Relaxed structures: Lu

A uniaxial stress strained pure Lu along [11-20]. Positive strain is tensile. The atoms and the rest of the lattice relaxed, so that the only stress is the imposed one.

Lu (P63/mmc), relaxed in vdW-DF2 (VASP):
{"group": "P6_3/mmc", "cell": {"a": 3.547, "c": 5.523}, "sites": [["Lu", "2c", "1/3", "2/3", 0.25]]}

Lu (P63/mmc), relaxed in HSE06 (our DFT code):
{"group": "P6_3/mmc", "cell": {"a": 3.561, "c": 5.566}, "sites": [["Lu", "2c", "1/3", "2/3", 0.25]]}

Lu (P63/mmc), -1.5% uniaxial strain along [11-20], relaxed in r2SCAN (our DFT code):
{"group": "Cmcm", "cell": {"a": 3.452, "b": 6.1, "c": 5.462}, "sites": [["Lu", "4c", 0, 0.335, 0.25]]}

Lu (P63/mmc), -1.5% uniaxial strain along [11-20], relaxed in PBEsol (our DFT code):
{"group": "Cmcm", "cell": {"a": 3.394, "b": 5.989, "c": 5.369}, "sites": [["Lu", "4c", 0, 0.3347, 0.25]]}

Lu (P63/mmc), -1.5% uniaxial strain along [11-20], relaxed in vdW-DF2 (VASP):
{"group": "Cmcm", "cell": {"a": 3.494, "b": 6.167, "c": 5.542}, "sites": [["Lu", "4c", 0, 0.3345, 0.25]]}

Lu (P63/mmc), -1.5% uniaxial strain along [11-20], relaxed in HSE06 (our DFT code):
{"group": "Cmcm", "cell": {"a": 3.507, "b": 6.206, "c": 5.583}, "sites": [["Lu", "4c", 0, 0.3348, 0.25]]}

Lu (P63/mmc), -0.75% uniaxial strain along [11-20], relaxed in r2SCAN (our DFT code):
{"group": "Cmcm", "cell": {"a": 3.479, "b": 6.085, "c": 5.457}, "sites": [["Lu", "4c", 0, 0.3342, 0.25]]}

Lu (P63/mmc), -0.75% uniaxial strain along [11-20], relaxed in PBEsol (our DFT code):
{"group": "Cmcm", "cell": {"a": 3.42, "b": 5.979, "c": 5.361}, "sites": [["Lu", "4c", 0, 0.334, 0.25]]}

Lu (P63/mmc), -0.75% uniaxial strain along [11-20], relaxed in vdW-DF2 (VASP):
{"group": "Cmcm", "cell": {"a": 3.521, "b": 6.156, "c": 5.532}, "sites": [["Lu", "4c", 0, 0.3339, 0.25]]}

Lu (P63/mmc), -0.75% uniaxial strain along [11-20], relaxed in HSE06 (our DFT code):
{"group": "Cmcm", "cell": {"a": 3.534, "b": 6.185, "c": 5.573}, "sites": [["Lu", "4c", 0, 0.3341, 0.25]]}

Lu (P63/mmc), +0.75% uniaxial strain along [11-20], relaxed in r2SCAN (our DFT code):
{"group": "Cmcm", "cell": {"a": 3.531, "b": 6.056, "c": 5.445}, "sites": [["Lu", "4c", 0, 0.3325, 0.75]]}

Lu (P63/mmc), +0.75% uniaxial strain along [11-20], relaxed in PBEsol (our DFT code):
{"group": "Cmcm", "cell": {"a": 3.472, "b": 5.958, "c": 5.346}, "sites": [["Lu", "4c", 0, 0.3326, 0.75]]}

Lu (P63/mmc), +0.75% uniaxial strain along [11-20], relaxed in vdW-DF2 (VASP):
{"group": "Cmcm", "cell": {"a": 3.574, "b": 6.132, "c": 5.515}, "sites": [["Lu", "4c", 0, 0.3327, 0.75]]}

Lu (P63/mmc), +0.75% uniaxial strain along [11-20], relaxed in HSE06 (our DFT code):
{"group": "Cmcm", "cell": {"a": 3.587, "b": 6.149, "c": 5.558}, "sites": [["Lu", "4c", 0, 0.3325, 0.75]]}

Lu (P63/mmc), +1.5% uniaxial strain along [11-20], relaxed in r2SCAN (our DFT code):
{"group": "Cmcm", "cell": {"a": 3.557, "b": 6.042, "c": 5.439}, "sites": [["Lu", "4c", 0, 0.3316, 0.75]]}

Lu (P63/mmc), +1.5% uniaxial strain along [11-20], relaxed in PBEsol (our DFT code):
{"group": "Cmcm", "cell": {"a": 3.498, "b": 5.947, "c": 5.339}, "sites": [["Lu", "4c", 0, 0.3319, 0.75]]}

Lu (P63/mmc), +1.5% uniaxial strain along [11-20], relaxed in vdW-DF2 (VASP):
{"group": "Cmcm", "cell": {"a": 3.6, "b": 6.12, "c": 5.507}, "sites": [["Lu", "4c", 0, 0.3321, 0.75]]}

Lu (P63/mmc), +1.5% uniaxial strain along [11-20], relaxed in HSE06 (our DFT code):
{"group": "Cmcm", "cell": {"a": 3.614, "b": 6.132, "c": 5.552}, "sites": [["Lu", "4c", 0, 0.3317, 0.75]]}

Lu (P63/mmc), +1.5% uniaxial strain along [11-20], other dimensions held, relaxed in r2SCAN (our DFT code):
{"group": "Cmcm", "cell": {"a": 3.557, "b": 6.071, "c": 5.451}, "sites": [["Lu", "4c", 0, 0.3321, 0.75]]}

Lu (P63/mmc), +1.5% uniaxial strain along [11-20], other dimensions held, relaxed in PBEsol (our DFT code):
{"group": "Cmcm", "cell": {"a": 3.498, "b": 5.968, "c": 5.353}, "sites": [["Lu", "4c", 0, 0.3322, 0.75]]}

Lu (P63/mmc), +1.5% uniaxial strain along [11-20], other dimensions held, relaxed in vdW-DF2 (VASP):
{"group": "Cmcm", "cell": {"a": 3.6, "b": 6.144, "c": 5.523}, "sites": [["Lu", "4c", 0, 0.3324, 0.75]]}

Lu (P63/mmc), +1.5% uniaxial strain along [11-20], other dimensions held, relaxed in HSE06 (our DFT code):
{"group": "Cmcm", "cell": {"a": 3.614, "b": 6.167, "c": 5.566}, "sites": [["Lu", "4c", 0, 0.3322, 0.75]]}
